Relaxed structures: Na3Sb

Hydrostatic pressure was applied to Na3Sb. The atoms and the lattice relaxed at each pressure.

Na3Sb (P63/mmc), relaxed in PBE+D3(BJ) (SIESTA):
{"group": "P6_3/mmc", "cell": {"a": 5.271, "c": 9.324}, "sites": [["Na", "2b", 0, 0, 0.25], ["Na", "4f", "1/3", "2/3", 0.5828], ["Sb", "2c", "1/3", "2/3", 0.25]]}

Na3Sb (P63/mmc), at 2 GPa, relaxed in r2SCAN (VASP):
{"group": "P6_3/mmc", "cell": {"a": 5.188, "c": 9.194}, "sites": [["Na", "2b", 0, 0, 0.25], ["Na", "4f", "1/3", "2/3", 0.5842], ["Sb", "2c", "1/3", "2/3", 0.25]]}

Na3Sb (P63/mmc), at 2 GPa, relaxed in PBE+D3(BJ) (SIESTA):
{"group": "P6_3/mmc", "cell": {"a": 5.14, "c": 9.066}, "sites": [["Na", "2b", 0, 0, 0.25], ["Na", "4f", "1/3", "2/3", 0.584], ["Sb", "2c", "1/3", "2/3", 0.25]]}

Na3Sb (P63/mmc), at 4 GPa, relaxed in r2SCAN (VASP):
{"group": "P6_3/mmc", "cell": {"a": 5.093, "c": 8.998}, "sites": [["Na", "2b", 0, 0, 0.25], ["Na", "4f", "1/3", "2/3", 0.5847], ["Sb", "2c", "1/3", "2/3", 0.25]]}

Na3Sb (P63/mmc), at 4 GPa, relaxed in PBE+D3(BJ) (SIESTA):
{"group": "P6_3/mmc", "cell": {"a": 5.044, "c": 8.874}, "sites": [["Na", "2b", 0, 0, 0.25], ["Na", "4f", "1/3", "2/3", 0.5847], ["Sb", "2c", "1/3", "2/3", 0.25]]}

Na3Sb (P63/mmc), at 6 GPa, relaxed in r2SCAN (VASP):
{"group": "P6_3/mmc", "cell": {"a": 5.013, "c": 8.831}, "sites": [["Na", "2b", 0, 0, 0.25], ["Na", "4f", "1/3", "2/3", 0.5859], ["Sb", "2c", "1/3", "2/3", 0.25]]}

Na3Sb (P63/mmc), at 6 GPa, relaxed in PBE+D3(BJ) (SIESTA):
{"group": "P6_3/mmc", "cell": {"a": 4.968, "c": 8.716}, "sites": [["Na", "2b", 0, 0, 0.25], ["Na", "4f", "1/3", "2/3", 0.5851], ["Sb", "2c", "1/3", "2/3", 0.25]]}

Na3Sb (P63/mmc), at 8 GPa, relaxed in r2SCAN (VASP):
{"group": "P6_3/mmc", "cell": {"a": 4.949, "c": 8.69}, "sites": [["Na", "2b", 0, 0, 0.25], ["Na", "4f", "1/3", "2/3", 0.586], ["Sb", "2c", "1/3", "2/3", 0.25]]}

Na3Sb (P63/mmc), at 8 GPa, relaxed in PBE+D3(BJ) (SIESTA):
{"group": "P6_3/mmc", "cell": {"a": 4.906, "c": 8.591}, "sites": [["Na", "2b", 0, 0, 0.25], ["Na", "4f", "1/3", "2/3", 0.5857], ["Sb", "2c", "1/3", "2/3", 0.25]]}
